Relaxed structures: Ta7VC8

In Ta7VC8, one C atom in 16 (site 4 of 4) was replaced by B, N or Si. All runs used one cell of 32 atoms, in which the atoms and the lattice relaxed.

Ta7VC8 (P-1), relaxed in HSE06:
{"group": "P-1", "cell": {"a": 3.125, "b": 5.413, "c": 10.343, "alpha": 95.09, "beta": 98.69, "gamma": 90.03}, "sites": [["C", "2i", 0.0598, 0.1823, 0.1196], ["C", "2i", 0.1865, 0.5611, 0.3728], ["C", "2i", 0.3135, 0.9375, 0.6271], ["C", "2i", 0.4388, 0.3102, 0.8776], ["Ta", "1c", 0, 0.5, 0], ["Ta", "2i", 0.1218, 0.8773, 0.2438], ["Ta", "2i", 0.2509, 0.2481, 0.5018], ["Ta", "2i", 0.3763, 0.63, 0.7519], ["V", "1d", 0.5, 0, 0]]}

Ta7VC8 (P-1), relaxed in HISS:
{"group": "P-1", "cell": {"a": 3.114, "b": 5.397, "c": 10.312, "alpha": 84.88, "beta": 81.33, "gamma": 89.99}, "sites": [["C", "2i", 0.0595, 0.183, 0.8801], ["C", "2i", 0.1862, 0.5613, 0.6272], ["C", "2i", 0.3137, 0.9377, 0.3728], ["C", "2i", 0.4385, 0.3117, 0.1228], ["Ta", "1c", 0, 0.5, 0], ["Ta", "2i", 0.1219, 0.8774, 0.7571], ["Ta", "2i", 0.2509, 0.2479, 0.4978], ["Ta", "2i", 0.3758, 0.6301, 0.2485], ["V", "1d", 0.5, 0, 0]]}

B substituting for C (site 4 of 4) in Ta7VC8 (P-1), 1 in 16, relaxed in r2SCAN:
32
Lattice="0.0014 -6.2814 -0.0011 0.4847 -3.1417 -5.4201 10.2771 -1.5726 -0.0116" pbc="T T T"
V 10.751 -9.382 -5.431
V 0.484 -4.748 -5.417
C 4.287 -7.855 -5.089
C 4.288 -4.712 -5.087
Ta 8.191 -7.856 -4.762
Ta 8.166 -4.713 -4.735
C 1.647 -6.282 -4.435
C 1.637 -3.143 -4.427
Ta 5.511 -9.417 -4.087
Ta 5.51 -6.29 -4.087
C 9.353 -9.424 -3.754
C 9.352 -6.284 -3.754
Ta 2.861 -7.851 -3.413
Ta 2.871 -4.718 -3.414
C 6.714 -7.854 -3.05
C 6.7 -4.712 -3.048
Ta 0.258 -6.281 -2.744
Ta 0.246 -3.142 -2.718
C 4.047 -6.283 -2.382
C 4.049 -3.142 -2.383
Ta 7.909 -6.285 -2.015
Ta 7.912 -3.145 -2.012
C 1.412 -4.708 -1.687
C 1.412 -1.575 -1.685
Ta 5.239 -4.717 -1.352
Ta 5.233 -1.565 -1.352
B 9.164 -7.854 -0.978
C 9.129 -4.713 -1.004
Ta 2.568 -6.282 -0.667
Ta 2.579 -3.142 -0.673
C 6.471 -6.281 -0.345
C 6.468 -3.144 -0.346

B substituting for C (site 4 of 4) in Ta7VC8 (P-1), 1 in 16, relaxed in PBEsol:
32
Lattice="0.0018 -6.2499 -0.0011 0.4822 -3.126 -5.3898 10.2215 -1.5654 -0.0116" pbc="T T T"
V 0.486 -7.748 -5.38
V 0.497 -4.748 -5.38
C 4.264 -7.817 -5.059
C 4.265 -4.687 -5.059
Ta 8.135 -7.817 -4.735
Ta 8.111 -4.69 -4.706
C 1.634 -6.25 -4.414
C 1.616 -3.127 -4.412
Ta 5.481 -9.373 -4.061
Ta 5.475 -6.256 -4.06
C 9.307 -9.377 -3.74
C 9.306 -6.254 -3.74
Ta 2.833 -7.809 -3.393
Ta 2.842 -4.696 -3.394
C 6.681 -7.815 -3.032
C 6.665 -4.689 -3.031
Ta 0.261 -6.249 -2.733
Ta 0.245 -3.126 -2.701
C 4.023 -6.252 -2.369
C 4.024 -3.126 -2.37
Ta 7.867 -6.247 -2.011
Ta 7.872 -3.136 -2.009
C 1.397 -4.685 -1.67
C 1.396 -1.567 -1.669
Ta 5.219 -4.694 -1.345
Ta 5.214 -1.557 -1.346
B 9.124 -7.815 -0.964
C 9.086 -4.69 -0.993
Ta 2.562 -6.252 -0.668
Ta 2.57 -3.126 -0.672
C 6.437 -6.252 -0.344
C 6.433 -3.127 -0.345

B substituting for C (site 4 of 4) in Ta7VC8 (P-1), 1 in 16, relaxed in HSE06:
32
Lattice="0.0009 -6.2587 -0.0017 0.4833 -3.1309 -5.4014 10.2395 -1.5662 -0.0129" pbc="T T T"
V 10.712 -9.333 -5.408
V 0.486 -4.743 -5.393
C 4.27 -7.828 -5.073
C 4.272 -4.694 -5.071
Ta 8.162 -7.828 -4.748
Ta 8.133 -4.695 -4.718
C 1.633 -6.259 -4.427
C 1.623 -3.132 -4.417
Ta 5.49 -9.384 -4.073
Ta 5.487 -6.266 -4.073
C 9.321 -9.39 -3.745
C 9.321 -6.261 -3.746
Ta 2.843 -7.82 -3.405
Ta 2.856 -4.705 -3.406
C 6.691 -7.826 -3.039
C 6.677 -4.695 -3.038
Ta 0.259 -6.258 -2.738
Ta 0.245 -3.131 -2.708
C 4.029 -6.261 -2.376
C 4.032 -3.131 -2.376
Ta 7.884 -6.259 -2.012
Ta 7.889 -3.138 -2.008
C 1.403 -4.691 -1.68
C 1.403 -1.57 -1.678
Ta 5.223 -4.701 -1.348
Ta 5.214 -1.557 -1.347
B 9.14 -7.825 -0.967
C 9.103 -4.696 -0.997
Ta 2.558 -6.261 -0.667
Ta 2.57 -3.131 -0.672
C 6.449 -6.258 -0.345
C 6.446 -3.131 -0.346

N substituting for C (site 4 of 4) in Ta7VC8 (P-1), 1 in 16, relaxed in r2SCAN:
32
Lattice="0 -6.2761 0.0002 0.468 -3.1379 -5.4048 10.2614 -1.569 0.0176" pbc="T T T"
V 0.531 -7.707 -5.328
V 0.535 -4.843 -5.326
C 4.275 -7.85 -5.06
C 4.269 -4.701 -5.063
Ta 8.162 -7.844 -4.739
Ta 8.145 -4.711 -4.734
C 1.641 -6.276 -4.376
C 1.598 -3.138 -4.422
Ta 5.515 -6.263 -4.05
Ta 5.523 -3.149 -4.04
C 9.328 -9.415 -3.727
C 9.331 -6.275 -3.726
Ta 2.829 -7.828 -3.401
Ta 2.836 -4.724 -3.399
C 6.699 -7.845 -3.026
C 6.695 -4.707 -3.046
Ta 10.494 -7.844 -2.701
Ta 0.239 -3.138 -2.7
C 4.034 -6.277 -2.358
C 4.023 -3.137 -2.365
Ta 7.853 -6.241 -2.037
Ta 7.858 -3.175 -2.03
C 1.384 -4.709 -1.656
C 1.382 -1.568 -1.658
Ta 5.257 -4.705 -1.337
Ta 5.24 -1.57 -1.333
N 9.062 -7.844 -1.015
C 9.114 -4.708 -0.975
Ta 2.538 -6.279 -0.656
Ta 2.557 -3.138 -0.653
C 6.464 -6.279 -0.337
C 6.466 -3.134 -0.338

N substituting for C (site 4 of 4) in Ta7VC8 (P-1), 1 in 16, relaxed in PBEsol:
32
Lattice="0.0003 -6.2421 0.0001 0.4676 -3.121 -5.3751 10.2047 -1.561 0.0136" pbc="T T T"
V 0.518 -7.68 -5.308
V 0.524 -4.803 -5.307
C 4.253 -7.808 -5.033
C 4.249 -4.677 -5.036
Ta 8.114 -7.802 -4.711
Ta 8.101 -4.685 -4.709
C 1.621 -6.242 -4.366
C 1.583 -3.121 -4.406
Ta 5.479 -6.234 -4.028
Ta 5.486 -3.129 -4.02
C 9.283 -9.364 -3.713
C 9.286 -6.242 -3.713
Ta 2.808 -7.788 -3.38
Ta 2.815 -4.696 -3.378
C 6.666 -7.803 -3.011
C 6.661 -4.682 -3.029
Ta 10.435 -7.802 -2.684
Ta 0.238 -3.121 -2.687
C 4.001 -3.12 -2.354
C 4.011 -6.243 -2.348
Ta 7.822 -6.211 -2.026
Ta 7.827 -3.154 -2.021
C 1.375 -4.683 -1.645
C 1.374 -1.56 -1.645
Ta 5.229 -4.681 -1.334
Ta 5.213 -1.561 -1.331
N 9.035 -7.801 -0.996
C 9.07 -4.683 -0.969
Ta 2.536 -6.243 -0.656
Ta 2.553 -3.121 -0.654
C 6.429 -6.245 -0.337
C 6.43 -3.118 -0.338

N substituting for C (site 4 of 4) in Ta7VC8 (P-1), 1 in 16, relaxed in HSE06:
32
Lattice="0.0006 -6.2544 0.0004 0.4651 -3.1269 -5.3854 10.2268 -1.5646 0.0206" pbc="T T T"
V 0.54 -7.653 -5.309
V 0.542 -4.854 -5.305
C 4.258 -7.824 -5.039
C 4.252 -4.684 -5.043
Ta 8.125 -7.814 -4.719
Ta 8.115 -4.697 -4.723
C 1.582 -3.127 -4.415
C 1.646 -6.255 -4.347
Ta 5.493 -6.238 -4.037
Ta 5.508 -3.141 -4.023
C 9.296 -9.383 -3.717
C 9.3 -6.254 -3.715
Ta 2.814 -7.801 -3.387
Ta 2.817 -4.709 -3.385
C 6.677 -7.818 -3.014
C 6.677 -4.692 -3.035
Ta 10.457 -7.817 -2.699
Ta 0.238 -3.127 -2.69
C 4.005 -3.127 -2.355
C 4.021 -6.255 -2.349
Ta 7.825 -6.221 -2.025
Ta 7.833 -3.164 -2.015
C 1.374 -4.694 -1.646
C 1.371 -1.562 -1.648
Ta 5.245 -4.685 -1.331
Ta 5.23 -1.569 -1.327
N 9.034 -7.817 -1.011
C 9.089 -4.693 -0.963
Ta 2.534 -6.258 -0.653
Ta 2.535 -3.127 -0.642
C 6.441 -6.258 -0.335
C 6.444 -3.124 -0.334

N substituting for C (site 4 of 4) in Ta7VC8 (P-1), 1 in 16, relaxed in HISS:
32
Lattice="0.0009 -6.2369 0.0013 0.4617 -3.1174 -5.3698 10.201 -1.5607 0.0254" pbc="T T T"
V 0.554 -7.616 -5.293
V 0.56 -4.86 -5.292
C 4.242 -7.8 -5.022
C 4.236 -4.671 -5.027
Ta 8.096 -7.789 -4.7
Ta 8.091 -4.682 -4.706
C 1.578 -3.119 -4.403
C 1.666 -6.238 -4.306
Ta 5.472 -6.22 -4.026
Ta 5.503 -3.133 -4.012
C 9.265 -9.356 -3.701
C 9.27 -6.236 -3.7
Ta 2.81 -7.786 -3.368
Ta 2.813 -4.689 -3.365
C 6.655 -7.795 -3.004
C 6.663 -4.68 -3.025
Ta 10.425 -7.795 -2.7
Ta 0.231 -3.119 -2.686
C 4.013 -6.238 -2.339
C 3.993 -3.118 -2.341
Ta 7.791 -6.206 -2.009
Ta 7.806 -3.15 -2.001
C 1.371 -4.682 -1.644
C 1.368 -1.555 -1.648
Ta 5.234 -4.671 -1.328
Ta 5.221 -1.567 -1.323
N 8.997 -7.796 -1.02
C 9.061 -4.68 -0.958
Ta 2.537 -6.24 -0.648
Ta 2.504 -3.118 -0.633
C 6.423 -6.241 -0.329
C 6.426 -3.115 -0.328

Si substituting for C (site 4 of 4) in Ta7VC8 (P-1), 1 in 16, relaxed in r2SCAN:
32
Lattice="0.0015 -6.3372 0.0003 0.5046 -3.1685 -5.4582 10.3628 -1.5868 -0.0414" pbc="T T T"
V 0.594 -7.635 -5.431
V 0.615 -5.032 -5.44
C 4.336 -7.935 -5.139
C 4.337 -4.742 -5.14
Ta 8.24 -7.923 -4.816
Ta 8.075 -4.757 -4.707
C 1.658 -3.17 -4.483
C 1.808 -6.34 -4.44
Ta 5.567 -9.494 -4.129
Ta 5.55 -6.344 -4.119
C 9.422 -9.498 -3.819
C 9.42 -6.346 -3.819
Ta 2.908 -4.766 -3.452
Ta 2.879 -7.917 -3.44
C 6.758 -7.923 -3.085
C 6.711 -4.752 -3.054
Ta 0.332 -6.33 -2.926
Ta 0.267 -3.167 -2.752
C 4.083 -6.34 -2.401
C 4.086 -3.169 -2.411
Ta 7.904 -6.299 -2.07
Ta 7.919 -3.216 -2.073
C 1.431 -4.741 -1.723
C 1.429 -1.599 -1.724
Ta 5.308 -4.758 -1.38
Ta 5.28 -1.578 -1.372
C 9.192 -4.753 -1.052
Si 9.405 -7.924 -0.873
Ta 2.575 -6.344 -0.691
Ta 2.608 -3.174 -0.677
C 6.496 -6.338 -0.361
C 6.491 -3.17 -0.364

Si substituting for C (site 4 of 4) in Ta7VC8 (P-1), 1 in 16, relaxed in PBEsol:
32
Lattice="0.0012 -6.3071 0.0002 0.502 -3.1535 -5.4265 10.3026 -1.5788 -0.0421" pbc="T T T"
V 0.609 -7.609 -5.388
V 0.626 -4.999 -5.392
C 4.31 -7.897 -5.109
C 4.312 -4.719 -5.111
Ta 8.19 -7.885 -4.792
Ta 8.021 -4.735 -4.679
C 1.623 -3.154 -4.477
C 1.794 -6.309 -4.42
Ta 5.529 -9.451 -4.101
Ta 5.513 -6.314 -4.093
C 9.372 -9.456 -3.807
C 9.371 -6.312 -3.807
Ta 2.855 -7.883 -3.422
Ta 2.878 -4.739 -3.432
C 6.723 -7.885 -3.069
C 6.668 -4.73 -3.036
Ta 0.333 -6.302 -2.904
Ta 0.258 -3.153 -2.729
C 4.056 -6.309 -2.389
C 4.06 -3.153 -2.399
Ta 7.865 -6.267 -2.068
Ta 7.877 -3.202 -2.07
C 1.413 -4.722 -1.706
C 1.411 -1.587 -1.707
Ta 5.276 -4.734 -1.372
Ta 5.257 -1.572 -1.367
C 9.149 -4.731 -1.038
Si 9.358 -7.886 -0.856
Ta 2.568 -6.313 -0.693
Ta 2.602 -3.157 -0.68
C 6.459 -6.308 -0.361
C 6.454 -3.155 -0.364

Si substituting for C (site 4 of 4) in Ta7VC8 (P-1), 1 in 16, relaxed in HSE06:
32
Lattice="0.0022 -6.3183 0.001 0.5068 -3.1585 -5.4382 10.3252 -1.5831 -0.0481" pbc="T T T"
V 0.6 -7.598 -5.401
V 0.618 -5.035 -5.405
C 4.324 -7.912 -5.123
C 4.324 -4.727 -5.126
Ta 8.199 -7.899 -4.796
Ta 8.035 -4.741 -4.697
C 1.634 -3.16 -4.487
C 1.812 -6.324 -4.424
Ta 5.554 -9.471 -4.111
Ta 5.524 -6.322 -4.107
C 9.39 -9.471 -3.818
C 9.39 -6.327 -3.82
Ta 2.865 -7.895 -3.435
Ta 2.888 -4.75 -3.448
C 6.738 -7.899 -3.075
C 6.696 -4.739 -3.039
Ta 0.336 -6.312 -2.926
Ta 0.268 -3.158 -2.752
C 4.066 -6.321 -2.398
C 4.066 -3.16 -2.407
Ta 7.889 -6.283 -2.064
Ta 7.906 -3.202 -2.065
C 1.417 -4.728 -1.715
C 1.414 -1.592 -1.717
Ta 5.296 -4.742 -1.382
Ta 5.274 -1.576 -1.374
C 9.171 -4.74 -1.043
Si 9.405 -7.902 -0.848
Ta 2.576 -6.327 -0.694
Ta 2.588 -3.163 -0.677
C 6.471 -6.318 -0.366
C 6.468 -3.162 -0.367

Si substituting for C (site 4 of 4) in Ta7VC8 (P-1), 1 in 16, relaxed in HISS:
32
Lattice="0.0027 -6.2973 0.0001 0.506 -3.1488 -5.4217 10.2897 -1.5787 -0.0496" pbc="T T T"
V 0.575 -7.562 -5.373
V 0.594 -5.034 -5.381
C 4.31 -7.886 -5.111
C 4.311 -4.712 -5.114
Ta 8.158 -7.871 -4.77
Ta 8.014 -4.725 -4.691
C 1.631 -3.151 -4.474
C 1.82 -6.305 -4.407
Ta 5.538 -9.442 -4.101
Ta 5.499 -6.303 -4.101
C 9.353 -9.44 -3.804
C 9.354 -6.307 -3.806
Ta 2.865 -7.872 -3.429
Ta 2.884 -4.734 -3.441
C 6.714 -7.873 -3.065
C 6.681 -4.724 -3.03
Ta 0.335 -6.292 -2.932
Ta 0.274 -3.15 -2.761
C 4.053 -6.3 -2.392
C 4.051 -3.15 -2.399
Ta 7.871 -6.267 -2.054
Ta 7.892 -3.184 -2.053
C 1.412 -4.71 -1.715
C 1.41 -1.591 -1.717
Ta 5.276 -4.725 -1.378
Ta 5.258 -1.572 -1.374
C 9.137 -4.725 -1.04
Si 9.397 -7.877 -0.844
Ta 2.572 -6.304 -0.692
Ta 2.567 -3.151 -0.678
C 6.448 -6.297 -0.368
C 6.447 -3.151 -0.367
